Relaxed structures: Ca4In3

One point defect at a time was put into Ca4In3: Ca vacancy (next to 8 Ca and 6 In); Ca vacancy (next to 2 Ca and 6 In). The perfect cell has 28 atoms. Its lattice was held, and the atoms relaxed.

A neutral Ca vacancy (next to 8 Ca and 6 In) in Ca4In3 (R-3), 28-atom cell, relaxed in r2SCAN:
{"group": "R-3", "cell": {"a": 14.64, "c": 13.369}, "sites": [["Ca", "3b", 0, 0, 0.5], ["Ca", "6c", 0, 0, 0.2273], ["Ca", "18f", 0.0488, 0.7964, 0.4177], ["Ca", "18f", 0.0498, 0.8089, 0.9209], ["In", "18f", 0.0435, 0.8245, 0.6635], ["In", "18f", 0.0467, 0.8135, 0.1707]]}

A neutral Ca vacancy (next to 8 Ca and 6 In) in Ca4In3 (R-3), 28-atom cell, relaxed in PBEsol:
{"group": "R-3", "cell": {"a": 14.451, "c": 13.243}, "sites": [["Ca", "3b", 0, 0, 0.5], ["Ca", "6c", 0, 0, 0.2285], ["Ca", "18f", 0.0486, 0.8094, 0.9203], ["Ca", "18f", 0.0494, 0.7977, 0.4169], ["In", "18f", 0.0453, 0.823, 0.6633], ["In", "18f", 0.0464, 0.8111, 0.1703]]}

A neutral Ca vacancy (next to 2 Ca and 6 In) in Ca4In3 (R-3), 28-atom cell, relaxed in r2SCAN:
{"group": "R-3", "cell": {"a": 14.64, "c": 13.369}, "sites": [["Ca", "3b", 0, 0, 0.5], ["Ca", "6c", 0, 0, 0.2152], ["Ca", "18f", 0.0503, 0.7905, 0.1716], ["Ca", "18f", 0.0553, 0.8054, 0.6734], ["In", "18f", 0.0385, 0.84, 0.9324], ["In", "18f", 0.0481, 0.8255, 0.4091]]}

A neutral Ca vacancy (next to 2 Ca and 6 In) in Ca4In3 (R-3), 28-atom cell, relaxed in PBEsol:
{"group": "R-3", "cell": {"a": 14.451, "c": 13.243}, "sites": [["Ca", "3b", 0, 0, 0.5], ["Ca", "6c", 0, 0, 0.2129], ["Ca", "18f", 0.0482, 0.7888, 0.1717], ["Ca", "18f", 0.0557, 0.8066, 0.673], ["In", "18f", 0.038, 0.8376, 0.9322], ["In", "18f", 0.0496, 0.825, 0.4095]]}
